Relaxed structures: Si5C

A uniaxial stress strained Si5C along [001]. Positive strain is tensile. The atoms and the rest of the lattice relaxed, so that the only stress is the imposed one.

Si5C (I-4m2), -2% uniaxial strain along [001], relaxed in r2SCAN (our DFT code):
{"group": "I-4m2", "cell": {"a": 3.601, "c": 15.115}, "sites": [["C", "2c", 0, 0.5, 0.25], ["Si", "2b", 0, 0, 0.5], ["Si", "4e", 0, 0, 0.1856], ["Si", "4f", 0, 0.5, 0.5923]]}

Si5C (I-4m2), -2% uniaxial strain along [001], relaxed in PBEsol (our DFT code):
{"group": "I-4m2", "cell": {"a": 3.589, "c": 15.089}, "sites": [["C", "2c", 0, 0.5, 0.25], ["Si", "2b", 0, 0, 0.5], ["Si", "4e", 0, 0, 0.1868], ["Si", "4f", 0, 0.5, 0.5928]]}

Si5C (I-4m2), -2% uniaxial strain along [001], relaxed in optB88-vdW (CP2K):
{"group": "I-4m2", "cell": {"a": 3.615, "c": 15.186}, "sites": [["C", "2c", 0, 0.5, 0.25], ["Si", "2b", 0, 0, 0.5], ["Si", "4e", 0, 0, 0.1848], ["Si", "4f", 0, 0.5, 0.5921]]}

Si5C (I-4m2), -1% uniaxial strain along [001], relaxed in r2SCAN (our DFT code):
{"group": "I-4m2", "cell": {"a": 3.591, "c": 15.269}, "sites": [["C", "2c", 0, 0.5, 0.25], ["Si", "2b", 0, 0, 0.5], ["Si", "4e", 0, 0, 0.1855], ["Si", "4f", 0, 0.5, 0.5923]]}

Si5C (I-4m2), -1% uniaxial strain along [001], relaxed in PBEsol (our DFT code):
{"group": "I-4m2", "cell": {"a": 3.578, "c": 15.243}, "sites": [["C", "2c", 0, 0.5, 0.25], ["Si", "2b", 0, 0, 0.5], ["Si", "4e", 0, 0, 0.1867], ["Si", "4f", 0, 0.5, 0.5927]]}

Si5C (I-4m2), -1% uniaxial strain along [001], relaxed in optB88-vdW (CP2K):
{"group": "I-4m2", "cell": {"a": 3.605, "c": 15.341}, "sites": [["C", "2c", 0, 0.5, 0.25], ["Si", "2b", 0, 0, 0.5], ["Si", "4e", 0, 0, 0.1846], ["Si", "4f", 0, 0.5, 0.592]]}

Si5C (I-4m2), +1% uniaxial strain along [001], relaxed in r2SCAN (our DFT code):
{"group": "I-4m2", "cell": {"a": 3.571, "c": 15.578}, "sites": [["C", "2c", 0, 0.5, 0.25], ["Si", "2b", 0, 0, 0.5], ["Si", "4e", 0, 0, 0.1852], ["Si", "4f", 0, 0.5, 0.5921]]}

Si5C (I-4m2), +1% uniaxial strain along [001], relaxed in PBEsol (our DFT code):
{"group": "I-4m2", "cell": {"a": 3.557, "c": 15.551}, "sites": [["C", "2c", 0, 0.5, 0.25], ["Si", "2b", 0, 0, 0.5], ["Si", "4e", 0, 0, 0.1864], ["Si", "4f", 0, 0.5, 0.5926]]}

Si5C (I-4m2), +1% uniaxial strain along [001], relaxed in optB88-vdW (CP2K):
{"group": "I-4m2", "cell": {"a": 3.586, "c": 15.651}, "sites": [["C", "2c", 0, 0.5, 0.25], ["Si", "2b", 0, 0, 0.5], ["Si", "4e", 0, 0, 0.1844], ["Si", "4f", 0, 0.5, 0.5919]]}

Si5C (I-4m2), +2% uniaxial strain along [001], relaxed in r2SCAN (our DFT code):
{"group": "I-4m2", "cell": {"a": 3.562, "c": 15.732}, "sites": [["C", "2c", 0, 0.5, 0.25], ["Si", "2b", 0, 0, 0.5], ["Si", "4e", 0, 0, 0.185], ["Si", "4f", 0, 0.5, 0.592]]}

Si5C (I-4m2), +2% uniaxial strain along [001], relaxed in PBEsol (our DFT code):
{"group": "I-4m2", "cell": {"a": 3.547, "c": 15.705}, "sites": [["C", "2c", 0, 0.5, 0.25], ["Si", "2b", 0, 0, 0.5], ["Si", "4e", 0, 0, 0.1862], ["Si", "4f", 0, 0.5, 0.5925]]}

Si5C (I-4m2), +2% uniaxial strain along [001], relaxed in optB88-vdW (CP2K):
{"group": "I-4m2", "cell": {"a": 3.577, "c": 15.806}, "sites": [["C", "2c", 0, 0.5, 0.25], ["Si", "2b", 0, 0, 0.5], ["Si", "4e", 0, 0, 0.1843], ["Si", "4f", 0, 0.5, 0.5918]]}

Si5C (I-4m2), +2% uniaxial strain along [001], other dimensions held, relaxed in r2SCAN (our DFT code):
{"group": "I-4m2", "cell": {"a": 3.579, "c": 15.732}, "sites": [["C", "2c", 0, 0.5, 0.25], ["Si", "2b", 0, 0, 0.5], ["Si", "4e", 0, 0, 0.1849], ["Si", "4f", 0, 0.5, 0.592]]}

Si5C (I-4m2), +2% uniaxial strain along [001], other dimensions held, relaxed in PBEsol (our DFT code):
{"group": "I-4m2", "cell": {"a": 3.567, "c": 15.705}, "sites": [["C", "2c", 0, 0.5, 0.25], ["Si", "2b", 0, 0, 0.5], ["Si", "4e", 0, 0, 0.1861], ["Si", "4f", 0, 0.5, 0.5924]]}

Si5C (I-4m2), +2% uniaxial strain along [001], other dimensions held, relaxed in optB88-vdW (CP2K):
{"group": "I-4m2", "cell": {"a": 3.595, "c": 15.806}, "sites": [["C", "2c", 0, 0.5, 0.25], ["Si", "2b", 0, 0, 0.5], ["Si", "4e", 0, 0, 0.1842], ["Si", "4f", 0, 0.5, 0.5918]]}
